Computed properties of HfSnS2Se2 (Imm2)

This crystal was derived from ZrSnS2Se2 (Imm2; itself made from SnS2 by substitution) by replacing Zr by Hf.

How was it computed?
We optimised the atoms and lattice with plane-wave r2SCAN in our DFT code, keeping the symmetry. We then ran the hybrid HSE06 (our DFT code) on the result.

Computing times, on virtual CPUs of a shared AMD EPYC server
Method | k-points | One run
r2SCAN (our DFT code) | 6×6×6 | 2 min on 2 CPUs
MS0 (VASP) | 6×6×6 | not given
PBE0 (our DFT code) | 3×3×3 | 98 s on 2 CPUs
HSE06 (our DFT code) | 3×3×3 | 1.7 min on 2 CPUs
One run is the wall time to compute the 12-atom cell from scratch, at fixed geometry with those k-points, plus any analysis of its bands, orbitals and charges, which differs between methods.

The formation energy's elemental references include the S8 molecule. For the thermal conductivity, force constants were fitted to randomly displaced supercells, with k-meshes of their own, for the phonons' Boltzmann equation with three-phonon, four-phonon and isotope scattering. The crystal is perfect, ordered and at its 0 K volume, and conduction and scattering by electrons are left out. With r2SCAN or PBEsol, half of about 90 measured crystals came within a fifth and nine in ten within a factor of 2, not counting the softest and most anharmonic, for which no value is given. Heat that tunnels between modes is added, by Wigner's formula. A random alloy can conduct several times less than an ordered one, and tens of times less if its masses differ widely. A learned potential lacks long-range dipole forces, and is typically 10 to 25% from DFT.

Where are the atoms?
{"space_group": "Imm2 (No. 44)", "abc_angstrom": [7.459, 7.543, 10.779], "angles": [90, 90, 90], "sites": [["S", "4d", 0, 0.2333, 0.3785], ["S", "4c", 0.2652, 0, 0.1278], ["Se", "4c", 0.2578, 0, 0.6196], ["Se", "4d", 0, 0.2505, 0.8805], ["Hf", "4c", 0.2412, 0, 0.3636], ["Sn", "4d", 0, 0.2467, 0.63]]}

What is known of its stability?
At 0 K, r2SCAN finds no imaginary vibration at the zone centre.

What does the calculation predict?
Property | Method and value
Band gap (eV) | r2SCAN gives 0.32, HSE06 gives 0.68
Formation energy (eV/atom) | r2SCAN gives −1.021
Volume per atom (Å³) | r2SCAN gives 25.27
Mean lattice thermal conductivity at 300 K (W/(m K)) | r2SCAN gives 1.80

In r2SCAN the valence edge is mainly Se p and S p; the conduction edge is mainly Se p and Sn s. PBE0 typically makes a semiconductor's gap 0.5 eV too wide. The hybrid PBE0 in our DFT code disagrees on the band gap, giving 1.31 eV. Local-orbital PBEsol in the program CP2K disagrees on the band gap, giving 0.00 eV.